Relaxed structures: ScIn2GaO6

Biaxial strain was applied to ScIn2GaO6 in the (0001) plane. Positive strain is tensile. The atoms and the rest of the lattice relaxed, so that the only stress is the imposed one.

ScIn2GaO6 (R3), -2.4% biaxial strain in the (0001) plane, relaxed in PBE:
{"group": "R3", "cell": {"a": 5.257, "c": 14.749}, "sites": [["Ga", "3a", 0, 0, 0.6492], ["In", "3a", 0, 0, 0.1425], ["In", "3a", 0, 0, 0.8589], ["O", "9b", 0.0141, 0.6403, 0.9197], ["O", "9b", 0.0434, 0.3698, 0.4127], ["Sc", "3a", 0, 0, 0.3523]]}

ScIn2GaO6 (R3), -3.6% biaxial strain in the (0001) plane, relaxed in PBE:
{"group": "R3", "cell": {"a": 5.192, "c": 14.919}, "sites": [["Ga", "3a", 0, 0, 0.3499], ["In", "3a", 0, 0, 0.142], ["In", "3a", 0, 0, 0.8564], ["O", "9b", 0.0073, 0.2977, 0.254], ["O", "9b", 0.0402, 0.6935, 0.4137], ["Sc", "3a", 0, 0, 0.6486]]}

ScIn2GaO6 (R3), -3.6% biaxial strain in the (0001) plane, other dimensions held, relaxed in PBE:
{"group": "R3", "cell": {"a": 5.192, "c": 14.426}, "sites": [["Ga", "3a", 0, 0, 0.3506], ["In", "3a", 0, 0, 0.1397], ["In", "3a", 0, 0, 0.8579], ["O", "9b", 0.0067, 0.2958, 0.2541], ["O", "9b", 0.042, 0.6952, 0.4142], ["Sc", "3a", 0, 0, 0.6469]]}
